Relaxed structures: W4MoSi10

One point defect at a time was put into W4MoSi10: Si vacancy (next to 1 Mo, 5 Si and 4 W); W vacancy (site 1 of 2); Mo-on-W antisite (site 1 of 2). The perfect cell has 30 atoms. Its lattice was held, and the atoms relaxed.

W4MoSi10 (Immm), relaxed in r2SCAN (VASP):
{"group": "Immm", "cell": {"a": 3.211, "b": 7.807, "c": 16.065}, "sites": [["Mo", "2a", 0, 0, 0], ["Si", "4g", 0, 0.3349, 0], ["Si", "8l", 0, 0.3349, 0.2], ["Si", "8l", 0, 0.3352, 0.4002], ["W", "4i", 0, 0, 0.2], ["W", "4i", 0, 0, 0.4001]]}

W4MoSi10 (Immm), relaxed in PBEsol (VASP):
{"group": "Immm", "cell": {"a": 3.201, "b": 7.818, "c": 16.02}, "sites": [["Mo", "2a", 0, 0, 0], ["Si", "4g", 0, 0.3343, 0], ["Si", "8l", 0, 0.3345, 0.2], ["Si", "8l", 0, 0.3349, 0.4003], ["W", "4i", 0, 0, 0.1999], ["W", "4i", 0, 0, 0.4002]]}

A neutral Si vacancy (next to 1 Mo, 5 Si and 4 W) in W4MoSi10 (Immm), 30-atom cell, relaxed in r2SCAN (VASP):
29
Lattice="-6.4212 0 0 0 -7.8066 0 1.6053 -3.9033 8.0327" pbc="T T T"
Si -3.211 -5.182 0
Si 0 -2.731 0
Si -3.211 -2.608 0
Mo 0 -0.092 0
Mo -3.211 -0.002 0
Si -4.882 -6.483 1.514
Si -1.545 -6.484 1.516
W -4.781 -3.883 1.645
W -1.638 -3.883 1.643
Si -4.821 -1.301 1.595
Si -1.599 -1.3 1.601
Si -0.004 -5.193 3.143
W -3.21 -7.797 3.206
W 0 -7.807 3.225
Si -3.206 -5.213 3.209
Si -3.213 -2.599 3.212
Si 0.004 -2.605 3.217
Si -1.61 -9.116 4.824
Si -4.82 -6.508 4.816
Si -1.602 -6.503 4.82
W -4.816 -3.904 4.808
W -1.606 -3.894 4.827
Si -4.812 -9.096 4.89
W -3.177 -7.786 6.39
W -0.035 -7.786 6.388
Si -3.217 -5.203 6.432
Si 0.005 -5.204 6.438
Si -3.271 -10.387 6.517
Si 0.066 -10.386 6.518

A neutral Si vacancy (next to 1 Mo, 5 Si and 4 W) in W4MoSi10 (Immm), 30-atom cell, relaxed in PBEsol (VASP):
29
Lattice="-6.4017 0 0 0 -7.8179 0 1.6004 -3.9089 8.0101" pbc="T T T"
Si -3.201 -5.192 0
Si 0 -2.74 0
Si -3.201 -2.609 0
Mo 0 -0.095 0
Mo -3.201 -0.002 0
Si -4.879 -6.485 1.497
Si -1.527 -6.486 1.498
W -4.769 -3.89 1.639
W -1.632 -3.89 1.636
Si -4.805 -1.303 1.588
Si -1.595 -1.302 1.596
Si -0.005 -5.202 3.143
W -3.2 -7.81 3.195
W 0 -7.819 3.216
Si -3.196 -5.226 3.196
Si -3.204 -2.603 3.204
Si 0.004 -2.607 3.208
Si -1.606 -9.135 4.814
Si -4.805 -6.516 4.802
Si -1.598 -6.512 4.806
W -4.801 -3.91 4.794
W -1.601 -3.901 4.816
Si -4.796 -9.111 4.867
W -3.169 -7.799 6.374
W -0.033 -7.799 6.371
Si -3.206 -5.211 6.414
Si 0.004 -5.212 6.422
Si -3.274 -10.395 6.512
Si 0.078 -10.394 6.513

A neutral W vacancy (site 1 of 2) in W4MoSi10 (Immm), 30-atom cell, relaxed in r2SCAN (VASP):
29
Lattice="-6.4212 0 0 0 -7.8066 0 1.6053 -3.9033 8.0327" pbc="T T T"
Mo -3.216 -7.807 0.018
Si -6.38 -5.163 0.032
Si -3.25 -5.163 0.035
Si -6.38 -2.644 0.032
Si -3.25 -2.643 0.035
Si -4.816 -6.531 1.602
Si -1.606 -6.506 1.605
W -1.605 -3.903 1.607
Si -4.816 -1.275 1.602
Si -1.606 -1.301 1.605
W -3.218 -7.807 3.224
W 0.008 -7.807 3.195
Si -3.25 -5.164 3.18
Si 0.037 -5.164 3.178
Si -3.25 -2.643 3.18
Si 0.037 -2.643 3.178
Si -4.828 -9.104 4.84
Si -1.594 -9.112 4.796
Si -4.828 -6.509 4.84
Si -1.594 -6.502 4.796
W -4.82 -3.903 4.809
W -1.599 -3.903 4.835
Si -3.199 -10.415 6.409
W -3.206 -7.807 6.433
W -0.006 -7.807 6.415
Si -3.199 -5.198 6.409
Si -0.011 -10.408 6.454
Si -0.011 -5.206 6.454
Mo -4.811 -3.903 8.022

A neutral W vacancy (site 1 of 2) in W4MoSi10 (Immm), 30-atom cell, relaxed in PBEsol (VASP):
29
Lattice="-6.4017 0 0 0 -7.8179 0 1.6004 -3.9089 8.0101" pbc="T T T"
Mo -3.206 -7.818 0.018
Si -6.355 -5.172 0.039
Si -3.246 -5.173 0.043
Si -6.355 -2.646 0.039
Si -3.246 -2.645 0.043
Si -4.801 -6.539 1.595
Si -1.601 -6.517 1.598
W -1.6 -3.909 1.602
Si -4.801 -1.278 1.595
Si -1.601 -1.301 1.598
W -3.207 -7.818 3.215
W 0.008 -7.818 3.185
Si -3.245 -5.172 3.164
Si 0.043 -5.173 3.161
Si -3.245 -2.646 3.164
Si 0.043 -2.645 3.161
Si -4.814 -9.119 4.829
Si -1.589 -9.128 4.781
Si -4.814 -6.517 4.829
Si -1.589 -6.508 4.781
W -4.807 -3.909 4.799
W -1.593 -3.909 4.817
Si -3.188 -10.431 6.391
Si -0.012 -10.421 6.44
W -3.195 -7.818 6.413
W -0.008 -7.818 6.402
Si -3.188 -5.205 6.391
Si -0.012 -5.215 6.44
Mo -4.798 -3.909 7.999

A neutral Mo-on-W antisite (site 1 of 2) in W4MoSi10 (Immm), 30-atom cell, relaxed in r2SCAN (VASP):
30
Lattice="-6.4212 0 0 0 -7.8066 0 1.6053 -3.9033 8.0327" pbc="T T T"
Mo -3.211 -7.807 0.002
Si -6.42 -5.191 0.001
Si -3.212 -5.191 0.001
Si -6.42 -2.615 0.001
Si -3.212 -2.616 0.001
Mo -6.42 0 0
Si -4.816 -6.52 1.604
Si -1.605 -6.52 1.604
Mo -4.816 -3.903 1.604
W -1.605 -3.903 1.605
Si -4.816 -1.286 1.604
Si -1.605 -1.287 1.604
W -3.211 -7.807 3.212
W 0.001 -7.807 3.211
Si -3.212 -5.191 3.211
Si 0.001 -5.191 3.211
Si -3.212 -2.615 3.211
Si 0.001 -2.615 3.211
Si -4.816 -9.096 4.821
Si -1.605 -9.096 4.819
Si -4.816 -6.517 4.821
Si -1.605 -6.517 4.819
W -4.816 -3.903 4.818
W -1.605 -3.903 4.822
Si -3.21 -10.423 6.428
Si 0 -10.423 6.43
W -3.21 -7.807 6.43
W 0 -7.807 6.427
Si -3.21 -5.19 6.428
Si 0 -5.19 6.43

A neutral Mo-on-W antisite (site 1 of 2) in W4MoSi10 (Immm), 30-atom cell, relaxed in PBEsol (VASP):
30
Lattice="-6.4017 0 0 0 -7.8179 0 1.6004 -3.9089 8.0101" pbc="T T T"
Mo -3.202 -7.818 0.002
Si -6.399 -5.202 0.002
Si -3.203 -5.202 0.002
Si -6.399 -2.616 0.002
Si -3.203 -2.616 0.002
Mo -6.401 0 0.001
Si -4.801 -6.527 1.597
Si -1.6 -6.527 1.597
Mo -4.801 -3.909 1.599
W -1.6 -3.909 1.599
Si -4.801 -1.291 1.597
Si -1.6 -1.291 1.597
W -3.202 -7.818 3.202
W 0.001 -7.818 3.201
Si -3.203 -5.201 3.201
Si 0.002 -5.201 3.201
Si -3.203 -2.617 3.201
Si 0.002 -2.617 3.201
Si -4.802 -9.112 4.807
Si -1.6 -9.113 4.805
Si -4.802 -6.524 4.807
Si -1.6 -6.523 4.805
W -4.802 -3.909 4.805
W -1.6 -3.909 4.808
Si -3.2 -10.437 6.412
Si -0.001 -10.436 6.414
W -3.201 -7.818 6.413
W 0 -7.818 6.41
Si -3.2 -5.199 6.412
Si -0.001 -5.2 6.414
